Relaxed structures: Ba2Cu4Sn3Bi

Biaxial strain was applied to Ba2Cu4Sn3Bi in the (100) plane. Positive strain is tensile. The atoms and the rest of the lattice relaxed, so that the only stress is the imposed one.

Ba2Cu4Sn3Bi (P-4m2), -2% biaxial strain in the (100) plane, relaxed in r2SCAN:
{"group": "Pmm2", "cell": {"a": 4.611, "b": 4.796, "c": 10.662}, "sites": [["Ba", "1b", 0, 0.5, 0.2389], ["Ba", "1c", 0.5, 0, 0.7612], ["Bi", "1a", 0, 0, 0.5018], ["Cu", "1a", 0, 0, 0.9986], ["Cu", "1b", 0, 0.5, 0.6345], ["Cu", "1c", 0.5, 0, 0.365], ["Cu", "1d", 0.5, 0.5, 0.0016], ["Sn", "1b", 0, 0.5, 0.882], ["Sn", "1c", 0.5, 0, 0.1178], ["Sn", "1d", 0.5, 0.5, 0.4985]]}

Ba2Cu4Sn3Bi (P-4m2), -2% biaxial strain in the (100) plane, relaxed in PBEsol:
{"group": "Pmm2", "cell": {"a": 4.56, "b": 4.747, "c": 10.52}, "sites": [["Ba", "1b", 0, 0.5, 0.2385], ["Ba", "1c", 0.5, 0, 0.7617], ["Bi", "1a", 0, 0, 0.5025], ["Cu", "1a", 0, 0, 0.9977], ["Cu", "1b", 0, 0.5, 0.6346], ["Cu", "1c", 0.5, 0, 0.365], ["Cu", "1d", 0.5, 0.5, 0.0024], ["Sn", "1b", 0, 0.5, 0.8813], ["Sn", "1c", 0.5, 0, 0.1185], ["Sn", "1d", 0.5, 0.5, 0.4978]]}

Ba2Cu4Sn3Bi (P-4m2), -2% biaxial strain in the (100) plane, relaxed in HSE06:
{"group": "Pmm2", "cell": {"a": 4.617, "b": 4.793, "c": 10.773}, "sites": [["Ba", "1b", 0, 0.5, 0.2392], ["Ba", "1c", 0.5, 0, 0.7608], ["Bi", "1a", 0, 0, 0.5016], ["Cu", "1a", 0, 0, 0.9982], ["Cu", "1b", 0, 0.5, 0.6373], ["Cu", "1c", 0.5, 0, 0.3625], ["Cu", "1d", 0.5, 0.5, 0.002], ["Sn", "1b", 0, 0.5, 0.8832], ["Sn", "1c", 0.5, 0, 0.1166], ["Sn", "1d", 0.5, 0.5, 0.4986]]}

Ba2Cu4Sn3Bi (P-4m2), -1% biaxial strain in the (100) plane, relaxed in r2SCAN:
{"group": "Pmm2", "cell": {"a": 4.658, "b": 4.75, "c": 10.77}, "sites": [["Ba", "1b", 0, 0.5, 0.2387], ["Ba", "1c", 0.5, 0, 0.7614], ["Bi", "1a", 0, 0, 0.5008], ["Cu", "1a", 0, 0, 0.9992], ["Cu", "1b", 0, 0.5, 0.6355], ["Cu", "1c", 0.5, 0, 0.3643], ["Cu", "1d", 0.5, 0.5, 0.0009], ["Sn", "1b", 0, 0.5, 0.8824], ["Sn", "1c", 0.5, 0, 0.1174], ["Sn", "1d", 0.5, 0.5, 0.4993]]}

Ba2Cu4Sn3Bi (P-4m2), -1% biaxial strain in the (100) plane, relaxed in PBEsol:
{"group": "Pmm2", "cell": {"a": 4.607, "b": 4.699, "c": 10.627}, "sites": [["Ba", "1b", 0, 0.5, 0.2382], ["Ba", "1c", 0.5, 0, 0.7619], ["Bi", "1a", 0, 0, 0.5012], ["Cu", "1a", 0, 0, 0.9988], ["Cu", "1b", 0, 0.5, 0.6357], ["Cu", "1c", 0.5, 0, 0.3641], ["Cu", "1d", 0.5, 0.5, 0.0013], ["Sn", "1b", 0, 0.5, 0.8817], ["Sn", "1c", 0.5, 0, 0.1182], ["Sn", "1d", 0.5, 0.5, 0.499]]}

Ba2Cu4Sn3Bi (P-4m2), -1% biaxial strain in the (100) plane, relaxed in HSE06:
{"group": "Pmm2", "cell": {"a": 4.664, "b": 4.749, "c": 10.882}, "sites": [["Ba", "1b", 0, 0.5, 0.2386], ["Ba", "1c", 0.5, 0, 0.7615], ["Bi", "1a", 0, 0, 0.5007], ["Cu", "1a", 0, 0, 0.9989], ["Cu", "1b", 0, 0.5, 0.6383], ["Cu", "1c", 0.5, 0, 0.3616], ["Cu", "1d", 0.5, 0.5, 0.0011], ["Sn", "1b", 0, 0.5, 0.8837], ["Sn", "1c", 0.5, 0, 0.1162], ["Sn", "1d", 0.5, 0.5, 0.4994]]}

Ba2Cu4Sn3Bi (P-4m2), +1% biaxial strain in the (100) plane, relaxed in r2SCAN:
{"group": "Pmm2", "cell": {"a": 4.665, "b": 4.752, "c": 10.988}, "sites": [["Ba", "1b", 0, 0.5, 0.2383], ["Ba", "1c", 0.5, 0, 0.7617], ["Bi", "1a", 0, 0, 0.5006], ["Cu", "1a", 0, 0, 0.999], ["Cu", "1b", 0, 0.5, 0.6366], ["Cu", "1c", 0.5, 0, 0.3632], ["Cu", "1d", 0.5, 0.5, 0.001], ["Sn", "1b", 0, 0.5, 0.8826], ["Sn", "1c", 0.5, 0, 0.1173], ["Sn", "1d", 0.5, 0.5, 0.4996]]}

Ba2Cu4Sn3Bi (P-4m2), +1% biaxial strain in the (100) plane, relaxed in PBEsol:
{"group": "Pmm2", "cell": {"a": 4.612, "b": 4.7, "c": 10.842}, "sites": [["Ba", "1b", 0, 0.5, 0.238], ["Ba", "1c", 0.5, 0, 0.7622], ["Bi", "1a", 0, 0, 0.5009], ["Cu", "1a", 0, 0, 0.9987], ["Cu", "1b", 0, 0.5, 0.6371], ["Cu", "1c", 0.5, 0, 0.3627], ["Cu", "1d", 0.5, 0.5, 0.0013], ["Sn", "1b", 0, 0.5, 0.8818], ["Sn", "1c", 0.5, 0, 0.1181], ["Sn", "1d", 0.5, 0.5, 0.4992]]}

Ba2Cu4Sn3Bi (P-4m2), +1% biaxial strain in the (100) plane, relaxed in HSE06:
{"group": "Pmm2", "cell": {"a": 4.675, "b": 4.758, "c": 11.102}, "sites": [["Ba", "1b", 0, 0.5, 0.2379], ["Ba", "1c", 0.5, 0, 0.7622], ["Bi", "1a", 0, 0, 0.5006], ["Cu", "1a", 0, 0, 0.9986], ["Cu", "1b", 0, 0.5, 0.6394], ["Cu", "1c", 0.5, 0, 0.3605], ["Cu", "1d", 0.5, 0.5, 0.0013], ["Sn", "1b", 0, 0.5, 0.8839], ["Sn", "1c", 0.5, 0, 0.116], ["Sn", "1d", 0.5, 0.5, 0.4996]]}

Ba2Cu4Sn3Bi (P-4m2), +2% biaxial strain in the (100) plane, relaxed in r2SCAN:
{"group": "Pmm2", "cell": {"a": 4.628, "b": 4.799, "c": 11.097}, "sites": [["Ba", "1b", 0, 0.5, 0.2385], ["Ba", "1c", 0.5, 0, 0.7617], ["Bi", "1a", 0, 0, 0.501], ["Cu", "1a", 0, 0, 0.9981], ["Cu", "1b", 0, 0.5, 0.6368], ["Cu", "1c", 0.5, 0, 0.3627], ["Cu", "1d", 0.5, 0.5, 0.0019], ["Sn", "1b", 0, 0.5, 0.8825], ["Sn", "1c", 0.5, 0, 0.1174], ["Sn", "1d", 0.5, 0.5, 0.4994]]}

Ba2Cu4Sn3Bi (P-4m2), +2% biaxial strain in the (100) plane, relaxed in PBEsol:
{"group": "Pmm2", "cell": {"a": 4.574, "b": 4.746, "c": 10.95}, "sites": [["Ba", "1b", 0, 0.5, 0.2381], ["Ba", "1c", 0.5, 0, 0.7621], ["Bi", "1a", 0, 0, 0.5016], ["Cu", "1a", 0, 0, 0.9976], ["Cu", "1b", 0, 0.5, 0.6375], ["Cu", "1c", 0.5, 0, 0.3621], ["Cu", "1d", 0.5, 0.5, 0.0025], ["Sn", "1b", 0, 0.5, 0.8817], ["Sn", "1c", 0.5, 0, 0.1182], ["Sn", "1d", 0.5, 0.5, 0.4988]]}

Ba2Cu4Sn3Bi (P-4m2), +2% biaxial strain in the (100) plane, relaxed in HISS:
{"group": "Pmm2", "cell": {"a": 4.632, "b": 4.794, "c": 11.201}, "sites": [["Ba", "1b", 0, 0.5, 0.238], ["Ba", "1c", 0.5, 0, 0.7622], ["Bi", "1a", 0, 0, 0.5008], ["Cu", "1a", 0, 0, 0.9974], ["Cu", "1b", 0, 0.5, 0.6401], ["Cu", "1c", 0.5, 0, 0.3597], ["Cu", "1d", 0.5, 0.5, 0.0025], ["Sn", "1b", 0, 0.5, 0.8845], ["Sn", "1c", 0.5, 0, 0.1153], ["Sn", "1d", 0.5, 0.5, 0.4997]]}

Ba2Cu4Sn3Bi (P-4m2), +2% biaxial strain in the (100) plane, relaxed in HSE06:
{"group": "Pmm2", "cell": {"a": 4.64, "b": 4.805, "c": 11.212}, "sites": [["Ba", "1b", 0, 0.5, 0.2379], ["Ba", "1c", 0.5, 0, 0.7622], ["Bi", "1a", 0, 0, 0.501], ["Cu", "1a", 0, 0, 0.9974], ["Cu", "1b", 0, 0.5, 0.6396], ["Cu", "1c", 0.5, 0, 0.3602], ["Cu", "1d", 0.5, 0.5, 0.0025], ["Sn", "1b", 0, 0.5, 0.8837], ["Sn", "1c", 0.5, 0, 0.1161], ["Sn", "1d", 0.5, 0.5, 0.4994]]}

Ba2Cu4Sn3Bi (P-4m2), +2% biaxial strain in the (100) plane, other dimensions held, relaxed in r2SCAN:
{"group": "Pmm2", "cell": {"a": 4.705, "b": 4.799, "c": 11.097}, "sites": [["Ba", "1b", 0, 0.5, 0.2381], ["Ba", "1c", 0.5, 0, 0.7621], ["Bi", "1a", 0, 0, 0.5006], ["Cu", "1a", 0, 0, 0.9992], ["Cu", "1b", 0, 0.5, 0.6361], ["Cu", "1c", 0.5, 0, 0.3637], ["Cu", "1d", 0.5, 0.5, 0.0008], ["Sn", "1b", 0, 0.5, 0.8832], ["Sn", "1c", 0.5, 0, 0.1167], ["Sn", "1d", 0.5, 0.5, 0.4996]]}

Ba2Cu4Sn3Bi (P-4m2), +2% biaxial strain in the (100) plane, other dimensions held, relaxed in PBEsol:
{"group": "Pmm2", "cell": {"a": 4.653, "b": 4.746, "c": 10.95}, "sites": [["Ba", "1b", 0, 0.5, 0.2375], ["Ba", "1c", 0.5, 0, 0.7626], ["Bi", "1a", 0, 0, 0.5009], ["Cu", "1a", 0, 0, 0.9989], ["Cu", "1b", 0, 0.5, 0.6368], ["Cu", "1c", 0.5, 0, 0.363], ["Cu", "1d", 0.5, 0.5, 0.0012], ["Sn", "1b", 0, 0.5, 0.8823], ["Sn", "1c", 0.5, 0, 0.1176], ["Sn", "1d", 0.5, 0.5, 0.4993]]}

Ba2Cu4Sn3Bi (P-4m2), +2% biaxial strain in the (100) plane, other dimensions held, relaxed in HSE06:
{"group": "Pmm2", "cell": {"a": 4.711, "b": 4.805, "c": 11.212}, "sites": [["Ba", "1b", 0, 0.5, 0.2375], ["Ba", "1c", 0.5, 0, 0.7626], ["Bi", "1a", 0, 0, 0.5006], ["Cu", "1a", 0, 0, 0.9988], ["Cu", "1b", 0, 0.5, 0.6391], ["Cu", "1c", 0.5, 0, 0.3608], ["Cu", "1d", 0.5, 0.5, 0.0012], ["Sn", "1b", 0, 0.5, 0.8845], ["Sn", "1c", 0.5, 0, 0.1154], ["Sn", "1d", 0.5, 0.5, 0.4996]]}
